Relaxed structures: Cu2ZnSiS4

In Cu2ZnSiS4, one Si atom in 4 was replaced by Ti, W or Re. All runs used one cell of 32 atoms, in which the atoms and the lattice relaxed.

Cu2ZnSiS4 (Pmn21), relaxed in LC-ωPBE:
{"group": "Pmn2_1", "cell": {"a": 7.265, "b": 6.396, "c": 6.083}, "sites": [["Cu", "4b", 0.2477, 0.8275, 0.9969], ["S", "2a", 0, 0.3228, 0.6591], ["S", "2a", 0, 0.6401, 0.1257], ["S", "4b", 0.237, 0.168, 0.1231], ["Si", "2a", 0, 0.3292, 0.0079], ["Zn", "2a", 0, 0.6516, 0.5072]]}

Ti substituting for Si in Cu2ZnSiS4 (Pmn21), 1 in 4, relaxed in HSE06:
32
Lattice="0 -6.4916 -6.1769 0 6.4921 -6.1774 7.4077 0.0003 -6.1771" pbc="T T T"
Cu 5.516 1.107 -15.43
S 5.456 -1.111 -14.679
Cu 1.881 -1.132 -12.356
Cu 5.578 -1.111 -12.367
Zn 3.74 2.264 -12.305
S 5.534 -5.45 -11.552
S 1.874 1.042 -11.552
S 5.681 1.105 -11.618
S 3.729 -2.099 -11.354
Zn 0 -2.269 -9.275
Cu 1.892 1.107 -9.253
Cu 5.529 1.126 -9.315
Si 3.702 -2.141 -9.211
Si 3.705 4.351 -9.211
S 3.694 -4.15 -8.491
S 1.951 -1.112 -8.502
S 5.425 -1.075 -8.491
S 3.713 2.341 -8.492
S 1.983 5.417 -8.491
S 0 2.103 -8.302
Cu 1.83 -1.111 -6.19
Cu 5.527 -1.133 -6.179
Si 0 2.154 -6.157
Ti 0 -4.39 -6.113
Zn 3.668 2.264 -6.128
S 0 4.176 -5.459
S 0 -2.256 -5.359
S 1.727 1.104 -5.441
S 3.678 -2.099 -5.177
Cu 1.879 1.125 -3.138
Zn 0 -2.216 -3.012
S 0 2.078 -2.2

Ti substituting for Si in Cu2ZnSiS4 (Pmn21), 1 in 4, relaxed in PBEsol:
32
Lattice="0 -6.3612 -6.0974 0 6.3627 -6.099 7.3227 0.0008 -6.0982" pbc="T T T"
Cu 5.453 1.089 -15.235
S 5.417 -1.061 -14.465
Cu 1.859 -1.11 -12.198
Cu 5.514 -1.093 -12.212
Zn 3.688 2.203 -12.153
S 5.45 -5.368 -11.376
S 1.873 0.994 -11.377
S 5.594 1.056 -11.446
S 3.689 -2.038 -11.248
Zn 0 -2.216 -9.16
Cu 5.474 1.109 -9.2
Si 3.661 -2.096 -9.093
Cu 1.87 1.088 -9.137
Si 3.662 4.266 -9.094
S 3.649 -4.123 -8.387
S 1.906 -1.061 -8.366
S 5.385 -1.02 -8.356
S 3.674 2.239 -8.388
S 1.938 5.342 -8.357
S 0 2.043 -8.24
Cu 1.809 -1.093 -6.114
Cu 5.464 -1.111 -6.1
Si 0 2.112 -6.083
Zn 3.634 2.202 -6.055
Ti 0 -4.305 -6.028
S 0 4.149 -5.393
S 0 -2.156 -5.296
S 1.729 1.056 -5.347
S 3.634 -2.039 -5.15
Cu 1.849 1.108 -3.102
Zn 0 -2.152 -2.986
S 0 2.019 -2.2

Ti substituting for Si in Cu2ZnSiS4 (Pmn21), 1 in 4, relaxed in r2SCAN:
32
Lattice="0 -6.4223 -6.1405 0 6.4241 -6.1425 7.3669 0.0009 -6.1415" pbc="T T T"
Cu 5.485 1.095 -15.347
S 5.438 -1.085 -14.577
Cu 1.874 -1.114 -12.283
Cu 5.549 -1.099 -12.297
Zn 3.711 2.226 -12.238
S 5.487 -5.41 -11.464
S 1.88 1.013 -11.465
S 5.639 1.082 -11.538
S 3.71 -2.07 -11.307
Cu 5.507 1.117 -9.266
Zn 0 -2.239 -9.225
Si 3.682 -2.117 -9.158
Cu 1.882 1.094 -9.205
Si 3.685 4.306 -9.159
S 3.672 -4.137 -8.444
S 1.929 -1.086 -8.435
S 5.405 -1.046 -8.425
S 3.695 2.286 -8.445
S 1.962 5.377 -8.426
S 0 2.074 -8.277
Cu 1.818 -1.1 -6.155
Ti 0 -4.342 -6.076
Cu 5.493 -1.115 -6.142
Si 0 2.133 -6.126
Zn 3.656 2.225 -6.096
S 1.728 1.081 -5.396
S 0 4.163 -5.432
S 0 -2.188 -5.329
S 3.657 -2.071 -5.165
Cu 1.86 1.116 -3.125
Zn 0 -2.176 -3.004
S 0 2.047 -2.213

Ti substituting for Si in Cu2ZnSiS4 (Pmn21), 1 in 4, relaxed in LC-ωPBE:
32
Lattice="0 -6.4066 -6.1119 0 6.4045 -6.1097 7.3196 -0.0011 -6.1108" pbc="T T T"
Cu 5.459 1.095 -15.264
S 5.4 -1.098 -14.524
Cu 1.849 -1.129 -12.234
Cu 5.502 -1.104 -12.244
Zn 3.702 2.229 -12.178
S 5.603 1.083 -11.49
S 5.458 -5.377 -11.431
S 1.861 1.029 -11.43
S 3.68 -2.081 -11.237
Zn 0 -2.225 -9.171
Cu 1.861 1.096 -9.153
Cu 5.451 1.107 -9.217
Si 3.658 -2.111 -9.113
Si 3.662 4.294 -9.112
S 3.654 -4.1 -8.391
S 1.919 -1.097 -8.413
S 5.37 -1.063 -8.402
S 3.666 2.305 -8.39
S 1.95 5.342 -8.401
S 0 2.083 -8.209
Cu 1.817 -1.103 -6.134
Cu 5.471 -1.128 -6.123
Si 0 2.118 -6.082
Zn 3.618 2.23 -6.067
Ti 0 -4.333 -6.047
S 1.717 1.084 -5.379
S 0 4.119 -5.382
S 0 -2.225 -5.286
S 3.639 -2.08 -5.127
Cu 1.868 1.108 -3.107
Zn 0 -2.18 -2.972
S 0 2.062 -2.179

W substituting for Si in Cu2ZnSiS4 (Pmn21), 1 in 4, spin-polarized, relaxed in HSE06:
32
Lattice="0 -6.4987 -6.1838 0 6.4932 -6.178 7.42 -0.0028 -6.1809" pbc="T T T"
Cu 5.526 1.1 -15.434
S 5.465 -1.123 -14.689
Cu 1.893 -1.149 -12.368
Cu 5.582 -1.111 -12.378
Zn 3.753 2.258 -12.313
S 5.528 -5.477 -11.553
S 1.892 1.019 -11.55
S 5.693 1.102 -11.626
S 3.739 -2.11 -11.362
Zn 0 -2.279 -9.289
Cu 1.894 1.103 -9.253
Cu 5.537 1.125 -9.324
Si 3.708 -2.147 -9.217
Si 3.712 4.348 -9.214
S 3.702 -4.157 -8.497
S 1.955 -1.12 -8.508
S 5.429 -1.078 -8.497
S 3.718 2.338 -8.494
S 1.991 5.418 -8.494
S 0 2.103 -8.31
Cu 1.838 -1.109 -6.197
Cu 5.527 -1.146 -6.187
Si 0 2.155 -6.164
W 0 -4.392 -6.095
Zn 3.667 2.261 -6.132
S 0 4.178 -5.468
S 0 -2.226 -5.361
S 1.727 1.105 -5.445
S 3.681 -2.107 -5.181
Cu 1.883 1.128 -3.143
Zn 0 -2.207 -3.009
S 0 2.077 -2.211

W substituting for Si in Cu2ZnSiS4 (Pmn21), 1 in 4, spin-polarized, relaxed in PBEsol:
32
Lattice="0 -6.3623 -6.101 0 6.3594 -6.098 7.333 -0.0014 -6.0995" pbc="T T T"
Cu 5.462 1.081 -15.236
S 5.425 -1.07 -14.47
Cu 1.874 -1.128 -12.206
Cu 5.519 -1.088 -12.217
Zn 3.697 2.193 -12.158
S 5.46 -5.387 -11.377
S 1.873 0.973 -11.375
S 5.604 1.055 -11.447
S 3.7 -2.046 -11.253
Zn 0 -2.226 -9.17
Cu 5.484 1.114 -9.204
Si 3.666 -2.099 -9.096
Cu 1.871 1.082 -9.136
Si 3.667 4.262 -9.094
S 3.656 -4.126 -8.39
S 1.908 -1.068 -8.37
S 5.387 -1.019 -8.359
S 3.677 2.234 -8.389
S 1.946 5.342 -8.358
S 0 2.043 -8.246
Cu 1.814 -1.087 -6.118
Cu 5.459 -1.127 -6.106
Si 0 2.113 -6.088
Zn 3.636 2.195 -6.058
W 0 -4.299 -6
S 0 4.151 -5.401
S 0 -2.134 -5.301
S 1.729 1.057 -5.348
S 3.633 -2.045 -5.153
Cu 1.849 1.115 -3.105
Zn 0 -2.14 -2.98
S 0 2.015 -2.188

W substituting for Si in Cu2ZnSiS4 (Pmn21), 1 in 4, spin-polarized, relaxed in r2SCAN:
32
Lattice="0 -6.4252 -6.1451 0 6.4221 -6.1418 7.3754 -0.0016 -6.1434" pbc="T T T"
Cu 5.493 1.087 -15.348
S 5.443 -1.094 -14.582
Cu 1.885 -1.13 -12.291
Cu 5.551 -1.096 -12.303
Zn 3.72 2.218 -12.243
S 5.492 -5.431 -11.466
S 1.883 0.993 -11.464
S 5.646 1.08 -11.541
S 3.718 -2.078 -11.312
Cu 5.512 1.116 -9.271
Zn 0 -2.244 -9.236
Si 3.687 -2.122 -9.161
Cu 1.883 1.088 -9.205
Si 3.689 4.302 -9.16
S 3.678 -4.142 -8.448
S 1.932 -1.092 -8.439
S 5.407 -1.048 -8.428
S 3.697 2.282 -8.446
S 1.969 5.376 -8.426
S 0 2.072 -8.283
Cu 1.824 -1.095 -6.159
W 0 -4.336 -6.058
Cu 5.491 -1.128 -6.148
Si 0 2.133 -6.13
Zn 3.655 2.22 -6.099
S 1.729 1.081 -5.397
S 0 4.165 -5.439
S 0 -2.164 -5.331
S 3.657 -2.077 -5.169
Cu 1.863 1.118 -3.128
Zn 0 -2.167 -2.998
S 0 2.045 -2.215

W substituting for Si in Cu2ZnSiS4 (Pmn21), 1 in 4, spin-polarized, relaxed in LC-ωPBE:
32
Lattice="0 -6.418 -6.1198 0 6.4098 -6.1112 7.334 -0.0041 -6.1155" pbc="T T T"
Cu 5.471 1.09 -15.271
S 5.411 -1.111 -14.537
Cu 5.506 -1.105 -12.258
Cu 1.863 -1.15 -12.247
Zn 3.719 2.224 -12.188
S 5.617 1.083 -11.503
S 5.44 -5.417 -11.432
S 1.894 0.997 -11.428
S 3.693 -2.097 -11.246
Zn 0 -2.238 -9.187
Cu 1.863 1.094 -9.156
Cu 5.464 1.107 -9.229
Si 3.664 -2.121 -9.12
Si 3.67 4.293 -9.116
S 3.661 -4.109 -8.398
S 1.923 -1.107 -8.422
S 5.373 -1.067 -8.409
S 3.673 2.305 -8.394
S 1.961 5.347 -8.405
S 0 2.088 -8.22
Cu 1.828 -1.101 -6.143
Cu 5.471 -1.146 -6.131
Si 0 2.121 -6.091
Zn 3.615 2.228 -6.073
W 0 -4.335 -6.022
S 1.717 1.087 -5.388
S 0 4.124 -5.394
S 0 -2.178 -5.28
S 3.641 -2.093 -5.13
Cu 1.87 1.111 -3.113
Zn 0 -2.167 -2.965
S 0 2.062 -2.203

Re substituting for Si in Cu2ZnSiS4 (Pmn21), 1 in 4, spin-polarized, relaxed in HSE06:
32
Lattice="0 -6.4823 -6.1636 0 6.492 -6.1737 7.408 0.0049 -6.1686" pbc="T T T"
Cu 5.522 1.116 -15.415
S 5.456 -1.096 -14.662
Cu 1.89 -1.127 -12.333
Cu 5.599 -1.093 -12.348
Zn 3.739 2.27 -12.297
S 5.685 1.118 -11.599
S 5.54 -5.441 -11.538
S 1.867 1.046 -11.543
S 3.741 -2.083 -11.344
Cu 5.548 1.134 -9.299
Zn 0 -2.278 -9.249
Si 3.705 -2.127 -9.198
Cu 1.886 1.111 -9.247
Si 3.703 4.361 -9.203
S 3.694 -4.14 -8.486
S 1.952 -1.101 -8.493
S 5.426 -1.065 -8.474
S 3.714 2.347 -8.492
S 1.982 5.422 -8.479
S 0 2.112 -8.297
Cu 1.809 -1.098 -6.179
Cu 5.518 -1.132 -6.165
Si 0 2.165 -6.154
Re 0 -4.409 -6.066
Zn 3.669 2.265 -6.128
S 0 4.183 -5.452
S 0 -2.278 -5.365
S 1.723 1.113 -5.43
S 3.667 -2.088 -5.175
Cu 1.86 1.129 -3.13
Zn 0 -2.204 -3.026
S 0 2.082 -2.162

Re substituting for Si in Cu2ZnSiS4 (Pmn21), 1 in 4, spin-polarized, relaxed in PBEsol:
32
Lattice="0 -6.3473 -6.0825 0 6.3592 -6.0949 7.3228 0.0059 -6.0887" pbc="T T T"
Cu 5.456 1.095 -15.216
S 5.419 -1.047 -14.446
Cu 1.878 -1.104 -12.174
Cu 5.537 -1.067 -12.188
Zn 3.682 2.198 -12.139
S 5.475 -5.357 -11.358
S 1.848 0.996 -11.364
S 5.6 1.072 -11.423
S 3.706 -2.024 -11.237
Cu 5.491 1.126 -9.181
Zn 0 -2.231 -9.143
Si 3.664 -2.077 -9.078
Cu 1.867 1.089 -9.128
Si 3.659 4.276 -9.084
S 3.65 -4.107 -8.377
S 1.904 -1.052 -8.358
S 3.673 2.246 -8.384
S 5.385 -1.005 -8.338
S 1.938 5.348 -8.344
S 0 2.056 -8.237
Cu 1.786 -1.073 -6.099
Cu 5.444 -1.11 -6.086
Si 0 2.126 -6.082
Re 0 -4.322 -5.978
Zn 3.641 2.192 -6.05
S 0 4.16 -5.393
S 0 -2.187 -5.316
S 1.722 1.066 -5.334
S 3.617 -2.03 -5.148
Cu 1.832 1.12 -3.092
Zn 0 -2.131 -3.004
S 0 2.018 -2.146

Re substituting for Si in Cu2ZnSiS4 (Pmn21), 1 in 4, spin-polarized, relaxed in r2SCAN:
32
Lattice="0 -6.4083 -6.1271 0 6.4182 -6.1374 7.3666 0.005 -6.1322" pbc="T T T"
Cu 5.489 1.098 -15.332
S 5.438 -1.073 -14.557
Cu 1.887 -1.104 -12.258
Cu 5.571 -1.081 -12.272
Zn 3.706 2.223 -12.224
S 1.858 1.019 -11.455
S 5.643 1.093 -11.517
S 5.508 -5.394 -11.45
S 3.722 -2.054 -11.295
Zn 0 -2.251 -9.205
Cu 1.877 1.093 -9.2
Cu 5.523 1.127 -9.249
Si 3.685 -2.102 -9.143
Si 3.682 4.311 -9.148
S 3.673 -4.124 -8.437
S 1.929 -1.078 -8.425
S 5.404 -1.036 -8.406
S 3.693 2.289 -8.442
S 1.963 5.378 -8.411
S 0 2.081 -8.272
Cu 1.796 -1.086 -6.14
Cu 5.48 -1.109 -6.126
Si 0 2.143 -6.123
Zn 3.661 2.218 -6.092
Re 0 -4.353 -6.034
S 1.724 1.088 -5.384
S 0 4.17 -5.428
S 0 -2.215 -5.341
S 3.645 -2.059 -5.163
Cu 1.843 1.122 -3.117
Zn 0 -2.159 -3.018
S 0 2.044 -2.17

Re substituting for Si in Cu2ZnSiS4 (Pmn21), 1 in 4, spin-polarized, relaxed in LC-ωPBE:
32
Lattice="0 -6.4032 -6.1001 0 6.4083 -6.1054 7.3212 0.0026 -6.1027" pbc="T T T"
Cu 5.466 1.109 -15.251
S 5.399 -1.082 -14.509
Cu 1.857 -1.131 -12.212
Cu 5.524 -1.091 -12.229
Zn 3.714 2.24 -12.173
S 5.61 1.095 -11.475
S 5.44 -5.383 -11.415
S 1.881 1.022 -11.418
S 3.694 -2.071 -11.227
Cu 5.48 1.112 -9.201
Zn 0 -2.232 -9.142
Si 3.66 -2.101 -9.101
Cu 1.855 1.106 -9.148
Si 3.662 4.305 -9.104
S 3.65 -4.093 -8.388
S 1.922 -1.084 -8.406
S 5.371 -1.057 -8.386
S 3.671 2.313 -8.391
S 1.951 5.349 -8.389
S 0 2.099 -8.206
Cu 1.797 -1.093 -6.127
Cu 5.464 -1.133 -6.11
Si 0 2.13 -6.079
Zn 3.608 2.237 -6.071
Re 0 -4.376 -5.988
S 1.711 1.092 -5.372
S 0 4.128 -5.373
S 0 -2.243 -5.288
S 3.627 -2.073 -5.124
Cu 1.842 1.109 -3.099
Zn 0 -2.165 -2.989
S 0 2.076 -2.15
